Relaxed structures: MgGeAs2

In MgGeAs2, one Mg atom in 8 was replaced by Zn, Mo or Pt. All runs used one cell of 32 atoms, in which the atoms and the lattice relaxed.

Zn substituting for Mg in MgGeAs2 (I-42d), 1 in 8, relaxed in r2SCAN:
{"group": "I-4", "cell": {"a": 8.375, "c": 22.269}, "sites": [["As", "8g", 0.0105, 0.2543, 0.5599], ["As", "8g", 0.0119, 0.7632, 0.3118], ["As", "8g", 0.013, 0.7604, 0.8138], ["As", "8g", 0.0132, 0.2623, 0.0629], ["Ge", "4e", 0, 0, 0.2485], ["Ge", "4f", 0, 0.5, 0.0008], ["Ge", "8g", 0.247, 0.2473, 0.6243], ["Mg", "2a", 0, 0, 0], ["Mg", "2c", 0, 0.5, 0.25], ["Mg", "2d", 0, 0.5, 0.75], ["Mg", "8g", 0.2485, 0.2493, 0.3754], ["Zn", "2b", 0, 0, 0.5]]}

Zn substituting for Mg in MgGeAs2 (I-42d), 1 in 8, relaxed in PBEsol:
{"group": "I-4", "cell": {"a": 8.381, "c": 22.168}, "sites": [["As", "8g", 0.0101, 0.2533, 0.5595], ["As", "8g", 0.0119, 0.7633, 0.3116], ["As", "8g", 0.0131, 0.7601, 0.814], ["As", "8g", 0.0132, 0.2622, 0.063], ["Ge", "4e", 0, 0, 0.2483], ["Ge", "4f", 0, 0.5, 0.0008], ["Ge", "8g", 0.2464, 0.247, 0.6242], ["Mg", "2a", 0, 0, 0], ["Mg", "2c", 0, 0.5, 0.25], ["Mg", "2d", 0, 0.5, 0.75], ["Mg", "8g", 0.2484, 0.2491, 0.3754], ["Zn", "2b", 0, 0, 0.5]]}

Zn substituting for Mg in MgGeAs2 (I-42d), 1 in 8, relaxed in HSE06:
{"group": "I-4", "cell": {"a": 8.381, "c": 22.313}, "sites": [["As", "8g", 0.0109, 0.2555, 0.5602], ["As", "8g", 0.0122, 0.7634, 0.3119], ["As", "8g", 0.0133, 0.7609, 0.8136], ["As", "8g", 0.0133, 0.2626, 0.0629], ["Ge", "4e", 0, 0, 0.2487], ["Ge", "4f", 0, 0.5, 0.0006], ["Ge", "8g", 0.2473, 0.2476, 0.6244], ["Mg", "2a", 0, 0, 0], ["Mg", "2c", 0, 0.5, 0.25], ["Mg", "2d", 0, 0.5, 0.75], ["Mg", "8g", 0.2487, 0.2493, 0.3754], ["Zn", "2b", 0, 0, 0.5]]}

Mo substituting for Mg in MgGeAs2 (I-42d), 1 in 8, relaxed in r2SCAN:
{"group": "I-4", "cell": {"a": 8.339, "c": 22.596}, "sites": [["As", "8g", 0.0097, 0.2456, 0.559], ["As", "8g", 0.0099, 0.7595, 0.8138], ["As", "8g", 0.0106, 0.7623, 0.3108], ["As", "8g", 0.0161, 0.2611, 0.0634], ["Ge", "4e", 0, 0, 0.2482], ["Ge", "4f", 0, 0.5, 0.0023], ["Ge", "8g", 0.2465, 0.247, 0.626], ["Mg", "2a", 0, 0, 0], ["Mg", "2c", 0, 0.5, 0.25], ["Mg", "2d", 0, 0.5, 0.75], ["Mg", "8g", 0.245, 0.2524, 0.3758], ["Mo", "2b", 0, 0, 0.5]]}

Mo substituting for Mg in MgGeAs2 (I-42d), 1 in 8, relaxed in PBEsol:
{"group": "I-4", "cell": {"a": 8.337, "c": 22.536}, "sites": [["As", "8g", 0.0081, 0.7589, 0.8143], ["As", "8g", 0.0098, 0.7625, 0.3104], ["As", "8g", 0.0107, 0.2431, 0.5583], ["As", "8g", 0.0181, 0.261, 0.0633], ["Ge", "4e", 0, 0, 0.2475], ["Ge", "4f", 0, 0.5, 0.0021], ["Ge", "8g", 0.2453, 0.2466, 0.6265], ["Mg", "2a", 0, 0, 0], ["Mg", "2c", 0, 0.5, 0.25], ["Mg", "2d", 0, 0.5, 0.75], ["Mg", "8g", 0.2432, 0.2529, 0.3768], ["Mo", "2b", 0, 0, 0.5]]}

Mo substituting for Mg in MgGeAs2 (I-42d), 1 in 8, relaxed in HSE06:
{"group": "I-4", "cell": {"a": 8.344, "c": 22.57}, "sites": [["As", "8g", 0.0102, 0.7599, 0.8139], ["As", "8g", 0.0112, 0.2476, 0.559], ["As", "8g", 0.0114, 0.7628, 0.3109], ["As", "8g", 0.0156, 0.2616, 0.0633], ["Ge", "4e", 0, 0, 0.2481], ["Ge", "4f", 0, 0.5, 0.0019], ["Ge", "8g", 0.2468, 0.2474, 0.6257], ["Mg", "2a", 0, 0, 0], ["Mg", "2c", 0, 0.5, 0.25], ["Mg", "2d", 0, 0.5, 0.75], ["Mg", "8g", 0.245, 0.2514, 0.376], ["Mo", "2b", 0, 0, 0.5]]}

Pt substituting for Mg in MgGeAs2 (I-42d), 1 in 8, relaxed in r2SCAN:
{"group": "I-4", "cell": {"a": 8.492, "c": 21.582}, "sites": [["As", "8g", 0.0088, 0.2532, 0.554], ["As", "8g", 0.0116, 0.758, 0.8159], ["As", "8g", 0.0138, 0.2625, 0.0638], ["As", "8g", 0.0152, 0.765, 0.3112], ["Ge", "4e", 0, 0, 0.2466], ["Ge", "4f", 0, 0.5, 0.0025], ["Ge", "8g", 0.2434, 0.2475, 0.6223], ["Mg", "2a", 0, 0, 0], ["Mg", "2c", 0, 0.5, 0.25], ["Mg", "2d", 0, 0.5, 0.75], ["Mg", "8g", 0.2427, 0.247, 0.3768], ["Pt", "2b", 0, 0, 0.5]]}

Pt substituting for Mg in MgGeAs2 (I-42d), 1 in 8, relaxed in PBEsol:
{"group": "I-4", "cell": {"a": 8.491, "c": 21.522}, "sites": [["As", "8g", 0.008, 0.2514, 0.5542], ["As", "8g", 0.0114, 0.7578, 0.8162], ["As", "8g", 0.014, 0.2624, 0.0638], ["As", "8g", 0.0155, 0.7649, 0.3108], ["Ge", "4e", 0, 0, 0.2462], ["Ge", "4f", 0, 0.5, 0.0022], ["Ge", "8g", 0.2425, 0.2471, 0.6223], ["Mg", "2a", 0, 0, 0], ["Mg", "2c", 0, 0.5, 0.25], ["Mg", "2d", 0, 0.5, 0.75], ["Mg", "8g", 0.2419, 0.2474, 0.3765], ["Pt", "2b", 0, 0, 0.5]]}

Pt substituting for Mg in MgGeAs2 (I-42d), 1 in 8, relaxed in HSE06:
{"group": "I-4", "cell": {"a": 8.491, "c": 21.615}, "sites": [["As", "8g", 0.0094, 0.2539, 0.5535], ["As", "8g", 0.0119, 0.758, 0.816], ["As", "8g", 0.0139, 0.2624, 0.0641], ["As", "8g", 0.0154, 0.7656, 0.3112], ["Ge", "4e", 0, 0, 0.2464], ["Ge", "4f", 0, 0.5, 0.0032], ["Ge", "8g", 0.2428, 0.2474, 0.6222], ["Mg", "2a", 0, 0, 0], ["Mg", "2c", 0, 0.5, 0.25], ["Mg", "2d", 0, 0.5, 0.75], ["Mg", "8g", 0.2429, 0.2461, 0.3769], ["Pt", "2b", 0, 0, 0.5]]}
